Relaxed structures: Ga3AlAs4

One point defect at a time was put into Ga3AlAs4: As-on-Ga antisite (site 1 of 3); As interstitial. The perfect cell has 32 atoms. Its lattice was held, and the atoms relaxed.

Ga3AlAs4 (P1), relaxed in PBE (GPAW):
32
Lattice="5.5232 -2.0376 6.9419 6.7531 6.1128 -0.0019 -7.9829 2.0376 6.9458" pbc="T T T"
Ga 3.072 2.037 1.738
As 5.532 6.113 2.181
Al -0.616 2.038 3.469
Al 6.137 4.075 3.467
As 1.829 2.037 3.903
As 8.582 4.075 3.901
As 1.829 6.112 3.903
Ga 2.455 0 5.205
Ga -4.299 2.038 5.207
Ga 2.455 4.075 5.205
As 4.915 0 5.63
As -1.838 2.038 5.632
As 4.915 4.075 5.63
Ga 5.52 -2.037 6.943
Ga -1.233 0.001 6.945
Ga 5.52 2.038 6.943
Ga -1.233 4.076 6.945
As 1.227 -0.001 7.378
As -5.526 2.037 7.379
As 7.98 2.037 7.376
As 1.227 4.075 7.378
Ga 1.842 2.037 8.681
Ga 8.595 4.075 8.679
Ga 1.842 6.113 8.681
As 4.302 2.037 9.125
As -2.451 4.075 9.127
As 4.302 6.113 9.125
Al -1.846 2.038 10.412
Al 4.907 4.075 10.411
As 0.599 2.037 10.847
Ga 1.225 4.075 12.149
As 3.685 4.075 12.574

A neutral As-on-Ga antisite (site 1 of 3) in Ga3AlAs4 (P1), 32-atom cell, relaxed in PBE (GPAW):
32
Lattice="5.5232 -2.0376 6.9419 6.7531 6.1128 -0.0019 -7.9829 2.0376 6.9458" pbc="T T T"
Ga 3.09 2.056 1.75
As 5.466 6.117 2.314
Al -0.614 2.062 3.494
Al 6.142 4.065 3.505
As 1.829 2.042 3.898
As 8.589 4.079 3.899
As 1.816 6.106 3.916
Ga 2.438 0.006 5.201
Ga -4.276 2.037 5.181
Ga 2.462 4.071 5.206
As 4.901 0.089 5.558
As -1.828 2.038 5.643
As 4.915 4.069 5.65
Ga -1.228 4.065 6.95
As 12.258 4.075 6.944
Ga 5.521 6.11 6.939
Ga 5.527 2.049 6.959
As 1.228 -0.001 7.379
As -5.434 2.043 7.384
As 7.985 2.038 7.377
As 1.23 4.074 7.371
Ga 1.838 2.04 8.677
Ga 8.566 4.077 8.693
Ga 1.851 6.095 8.683
As 4.296 2.029 9.119
As -2.436 4.094 9.125
As 4.306 6.105 9.118
Al -1.841 2.04 10.373
Al 4.912 4.064 10.384
As 0.59 2.03 10.836
Ga 1.197 4.067 12.137
As 3.657 3.986 12.501

A neutral As interstitial in Ga3AlAs4 (P1), 32-atom cell, spin-polarized, relaxed in PBE (GPAW):
33
Lattice="5.5232 -2.0376 6.9419 6.7531 6.1128 -0.0019 -7.9829 2.0376 6.9458" pbc="T T T"
Ga 2.971 2.013 1.732
As 5.532 6.038 2.244
Al -0.763 2.049 3.438
Al 6.082 4.035 3.554
As 8.544 4.033 3.844
As 1.665 2.003 3.856
As 1.761 6.18 3.934
Ga 2.475 -0.001 5.065
Ga 2.234 4.032 5.127
Ga -4.39 2.116 5.201
As 4.919 0.021 5.6
As -1.962 2.136 5.606
As 4.638 4.038 5.58
As 7.295 5.114 6.633
Ga 5.139 6.167 6.868
Ga 5.404 2.089 6.951
Ga -1.35 4.13 6.968
Ga 12.194 4.092 6.957
As 1.103 4.114 7.328
As -5.612 2.047 7.36
As 7.885 2.012 7.4
As 2.367 0.179 7.735
Ga 1.743 6.117 8.621
Ga 1.811 2.277 8.802
Ga 8.595 3.958 8.789
As -2.558 4.108 9.135
As 4.177 6.167 9.134
As 4.31 2.158 9.196
Al -1.902 2.087 10.369
Al 4.876 4.18 10.433
As 0.503 2.115 10.875
Ga 1.165 4.112 12.197
As 3.621 4.115 12.577
